Magnetic moments of TbMn8Ge3 (C2/c)

The starting structure is that of GdNi8Si3 (C2/c), with Gd replaced by Tb, Ni replaced by Mn, and Si replaced by Ge.

VASP relaxed the atoms and the lattice in PBE, with PBE PAW potentials (Mn_pv, Ge_d, Tb_3), a 520 eV cutoff, Gaussian smearing of 0.1 eV and 5×5×4 k-points along the computed cell's own vectors. The spins are collinear and spin–orbit coupling is left out, so no moment has an orbital part. An atom's moment is the part within a sphere round it, so the atoms' moments needn't add up to the cell's. In a test, such moments on V to Ni lay typically 0.2 to 0.4 μB from measured ordered moments.

Computing times, on virtual CPUs of a shared server
Method | k-points | Work | Runs | Total CPU time
PBE (VASP) | 5×5×4 | 1 cell of 24 atoms, relaxed | 3 | 16 h
A total includes any relaxation, mostly from another method's geometry, and further runs for band edges, spin states, other properties or references, whose cells and meshes can differ.

The 4f electrons of Tb are frozen in the core, as in Tb³⁺, so no computed moment includes theirs. By Hund's rules the free ion has 9 μB, from spin and orbit together, and a crystal's field can lower that. The PBE formation energy is against the pure elements, each relaxed by the same method, and has no fitted corrections. In a test on known compounds, such values lay typically 0.05 eV per atom from measured enthalpies, and over 0.18 in one case of ten. It doesn't show whether the crystal is stable against other compounds.

The crystal is monoclinic (C2/c). Its 24-atom cell in fractional coordinates:
a, b, c = 7.897, 7.897, 7.636 Å; α, β, γ = 99.44°, 99.44°, 130.8°
Mn 0.8125 0.1412 0.0844
Mn 0.8588 0.1875 0.4156
Mn 0.1875 0.8588 0.9156
Mn 0.1412 0.8125 0.5844
Mn 0.4481 0.8778 0.1435
Mn 0.1222 0.5519 0.3565
Mn 0.5519 0.1222 0.8565
Mn 0.8778 0.4481 0.6435
Mn 0.5539 0.7356 0.4177
Mn 0.2644 0.4461 0.0823
Mn 0.4461 0.2644 0.5823
Mn 0.7356 0.5539 0.9177
Mn 0.1216 0.8784 0.25
Mn 0.8784 0.1216 0.75
Mn 0 0 0.5
Mn 0 0 0
Ge 0.7103 0.7858 0.1575
Ge 0.2142 0.2897 0.3425
Ge 0.2897 0.2142 0.8425
Ge 0.7858 0.7103 0.6575
Ge 0.5 0 0.5
Ge 0 0.5 0
Tb 0.6216 0.3784 0.25
Tb 0.3784 0.6216 0.75

Spin moments in μB, without the 4f electrons of Tb, in the same order of atoms:
PBE: −1.72 −1.72 −1.72 −1.72 1.91 1.91 1.91 1.91 1.88 1.88 1.88 1.88 2.67 2.67 1.64 1.64 −0.06 −0.06 −0.06 −0.06 −0.06 −0.06 −0.12 −0.12

Property | Method and value
Net spin moment of the 24-atom cell, without the 4f electrons of Tb | PBE gives 16.60 μB
Formation energy | PBE gives −0.137 eV/atom
Volume | PBE gives 13.81 Å³ per atom

In PBE the state given has antiparallel spins that don't cancel, and no gap or one of under 0.1 eV. Its spins started with sizes of 4 μB on Mn. The crystal was relaxed from a start with parallel spins. No other order was tried, so the true one is left open. The relaxation kept the symmetry of the atoms and their starting spins. Any distortions of under 0.02 Å were then averaged out.